Relaxed structures: As4SO7

Hydrostatic pressure was applied to As4SO7. The atoms and the lattice relaxed at each pressure.

As4SO7 (P-1), relaxed in r2SCAN+D3(BJ) (VASP):
{"group": "P-1", "cell": {"a": 6.847, "b": 7.26, "c": 8.185, "alpha": 93.34, "beta": 105.1, "gamma": 96.82}, "sites": [["As", "2i", 0.1609, 0.2712, 0.2858], ["As", "2i", 0.2195, 0.0396, 0.8579], ["As", "2i", 0.2366, 0.7414, 0.5829], ["As", "2i", 0.2699, 0.6303, 0.9582], ["O", "2i", 0.0002, 0.6136, 0.8696], ["O", "2i", 0.0285, 0.2961, 0.4537], ["O", "2i", 0.042, 0.0292, 0.2057], ["O", "2i", 0.2892, 0.258, 0.9297], ["O", "2i", 0.2955, 0.9773, 0.6745], ["O", "2i", 0.3169, 0.8866, 0.0014], ["O", "2i", 0.3362, 0.6198, 0.7555], ["S", "2i", 0.3557, 0.6999, 0.3848]]}

As4SO7 (P-1), at 1.5 GPa, relaxed in r2SCAN+D3(BJ) (VASP):
{"group": "P-1", "cell": {"a": 6.639, "b": 7.121, "c": 7.883, "alpha": 92.49, "beta": 104.92, "gamma": 94.92}, "sites": [["As", "2i", 0.1704, 0.2494, 0.2978], ["As", "2i", 0.2238, 0.051, 0.8375], ["As", "2i", 0.2371, 0.7368, 0.5658], ["As", "2i", 0.2687, 0.6358, 0.9607], ["O", "2i", 0.0079, 0.3674, 0.1298], ["O", "2i", 0.0346, 0.291, 0.4708], ["O", "2i", 0.0444, 0.0059, 0.2297], ["O", "2i", 0.2986, 0.2711, 0.9059], ["O", "2i", 0.3027, 0.9774, 0.6495], ["O", "2i", 0.3147, 0.8965, 0.9947], ["O", "2i", 0.34, 0.62, 0.7516], ["S", "2i", 0.361, 0.6727, 0.3646]]}

As4SO7 (P-1), at 1.5 GPa, relaxed in rev-vdW-DF2 (VASP):
{"group": "P-1", "cell": {"a": 6.681, "b": 7.092, "c": 7.905, "alpha": 94.16, "beta": 104.87, "gamma": 94.43}, "sites": [["As", "2i", 0.1742, 0.2339, 0.3014], ["As", "2i", 0.2314, 0.0643, 0.8361], ["As", "2i", 0.2352, 0.7346, 0.5612], ["As", "2i", 0.2634, 0.6449, 0.9628], ["O", "2i", 0.0168, 0.3516, 0.1284], ["O", "2i", 0.0388, 0.29, 0.4776], ["O", "2i", 0.0396, 0.9835, 0.2363], ["O", "2i", 0.3112, 0.9819, 0.6453], ["O", "2i", 0.3118, 0.9133, 0.9998], ["O", "2i", 0.3211, 0.2878, 0.9066], ["O", "2i", 0.3383, 0.623, 0.7503], ["S", "2i", 0.3658, 0.6582, 0.3608]]}

As4SO7 (P-1), at 3 GPa, relaxed in r2SCAN+D3(BJ) (VASP):
{"group": "P-1", "cell": {"a": 6.51, "b": 7.043, "c": 7.765, "alpha": 92.22, "beta": 105.03, "gamma": 94.49}, "sites": [["As", "2i", 0.1788, 0.245, 0.3011], ["As", "2i", 0.2247, 0.0544, 0.8335], ["As", "2i", 0.236, 0.7357, 0.5611], ["As", "2i", 0.269, 0.6355, 0.9636], ["O", "2i", 0.0127, 0.3634, 0.1288], ["O", "2i", 0.0405, 0.2909, 0.4763], ["O", "2i", 0.0483, 0.9996, 0.2369], ["O", "2i", 0.3014, 0.2762, 0.9021], ["O", "2i", 0.3059, 0.9786, 0.6436], ["O", "2i", 0.314, 0.8993, 0.996], ["O", "2i", 0.3423, 0.6205, 0.7516], ["S", "2i", 0.3634, 0.6655, 0.359]]}

As4SO7 (P-1), at 3 GPa, relaxed in rev-vdW-DF2 (VASP):
{"group": "P-1", "cell": {"a": 6.537, "b": 7.008, "c": 7.803, "alpha": 94.22, "beta": 104.89, "gamma": 94.09}, "sites": [["As", "2i", 0.185, 0.2296, 0.3035], ["As", "2i", 0.2323, 0.0677, 0.8338], ["As", "2i", 0.2327, 0.7332, 0.5574], ["As", "2i", 0.2623, 0.6451, 0.9658], ["O", "2i", 0.0239, 0.3467, 0.1266], ["O", "2i", 0.0439, 0.9769, 0.2425], ["O", "2i", 0.0467, 0.2916, 0.4817], ["O", "2i", 0.3099, 0.9177, 0.0025], ["O", "2i", 0.3142, 0.9829, 0.6411], ["O", "2i", 0.3261, 0.2932, 0.9043], ["O", "2i", 0.3396, 0.6245, 0.7506], ["S", "2i", 0.3698, 0.6532, 0.3571]]}

As4SO7 (P-1), at 4.5 GPa, relaxed in r2SCAN+D3(BJ) (VASP):
{"group": "P-1", "cell": {"a": 6.395, "b": 6.995, "c": 7.685, "alpha": 91.95, "beta": 105.1, "gamma": 94.39}, "sites": [["As", "2i", 0.1869, 0.2451, 0.303], ["As", "2i", 0.2242, 0.0549, 0.8318], ["As", "2i", 0.2346, 0.735, 0.5581], ["As", "2i", 0.2698, 0.6336, 0.9655], ["O", "2i", 0.0165, 0.3634, 0.1284], ["O", "2i", 0.0464, 0.2922, 0.4802], ["O", "2i", 0.0531, 0.9984, 0.2409], ["O", "2i", 0.3005, 0.2778, 0.9009], ["O", "2i", 0.3076, 0.9788, 0.6407], ["O", "2i", 0.3136, 0.8993, 0.9972], ["O", "2i", 0.3437, 0.6199, 0.751], ["S", "2i", 0.3664, 0.6634, 0.3557]]}

As4SO7 (P-1), at 4.5 GPa, relaxed in rev-vdW-DF2 (VASP):
{"group": "P-1", "cell": {"a": 6.434, "b": 6.923, "c": 7.739, "alpha": 95.04, "beta": 104.78, "gamma": 93.62}, "sites": [["As", "2i", 0.1943, 0.2207, 0.3046], ["As", "2i", 0.2291, 0.7312, 0.5546], ["As", "2i", 0.2346, 0.0738, 0.8331], ["As", "2i", 0.258, 0.6491, 0.9682], ["O", "2i", 0.0325, 0.3357, 0.1244], ["O", "2i", 0.0451, 0.9661, 0.2473], ["O", "2i", 0.0539, 0.2927, 0.484], ["O", "2i", 0.3073, 0.9267, 0.006], ["O", "2i", 0.3173, 0.9838, 0.6387], ["O", "2i", 0.3362, 0.3011, 0.9034], ["O", "2i", 0.3373, 0.6272, 0.751], ["S", "2i", 0.3726, 0.647, 0.3547]]}

As4SO7 (P-1), at 6 GPa, relaxed in r2SCAN+D3(BJ) (VASP):
{"group": "P-1", "cell": {"a": 6.349, "b": 6.807, "c": 7.702, "alpha": 99.82, "beta": 102.77, "gamma": 93.11}, "sites": [["As", "2i", 0.199, 0.1786, 0.3079], ["As", "2i", 0.2233, 0.6755, 0.9617], ["As", "2i", 0.2268, 0.7266, 0.5557], ["As", "2i", 0.244, 0.0971, 0.8424], ["O", "2i", 0.0328, 0.9287, 0.24], ["O", "2i", 0.054, 0.2788, 0.4815], ["O", "2i", 0.0574, 0.2854, 0.129], ["O", "2i", 0.3007, 0.9509, 0.0061], ["O", "2i", 0.3044, 0.6258, 0.7478], ["O", "2i", 0.3231, 0.9819, 0.648], ["O", "2i", 0.3742, 0.319, 0.9166], ["S", "2i", 0.3711, 0.6311, 0.3535]]}

As4SO7 (P-1), at 6 GPa, relaxed in rev-vdW-DF2 (VASP):
{"group": "P-1", "cell": {"a": 6.366, "b": 6.801, "c": 7.695, "alpha": 99.53, "beta": 103.3, "gamma": 92.82}, "sites": [["As", "2i", 0.2072, 0.189, 0.3063], ["As", "2i", 0.2225, 0.7261, 0.5512], ["As", "2i", 0.235, 0.6716, 0.9675], ["As", "2i", 0.2387, 0.0974, 0.8398], ["O", "2i", 0.041, 0.9299, 0.2463], ["O", "2i", 0.0547, 0.2957, 0.1248], ["O", "2i", 0.0616, 0.289, 0.4865], ["O", "2i", 0.3012, 0.9566, 0.0121], ["O", "2i", 0.3174, 0.6311, 0.7489], ["O", "2i", 0.3211, 0.9859, 0.6419], ["O", "2i", 0.371, 0.3228, 0.9133], ["S", "2i", 0.3801, 0.6309, 0.3524]]}
